Relaxed structures: Cr3MnTe4

In Cr3MnTe4, every Te atom was replaced by S or Se. Each began in the structure of Cr3MnTe4, and the atoms and the lattice relaxed within its symmetry.

Cr3MnTe4 (P2/m), spin-polarized, relaxed in PBEsol (Quantum ESPRESSO) (doubtful):
{"group": "P2/m", "cell": {"a": 5.929, "b": 4.074, "c": 7.068, "beta": 90.01}, "sites": [["Cr", "1b", 0, 0.5, 0], ["Cr", "1e", 0.5, 0.5, 0], ["Cr", "1g", 0.5, 0, 0.5], ["Mn", "1c", 0, 0, 0.5], ["Te", "2m", 0.2513, 0, 0.1652], ["Te", "2n", 0.2541, 0.5, 0.6683]]}
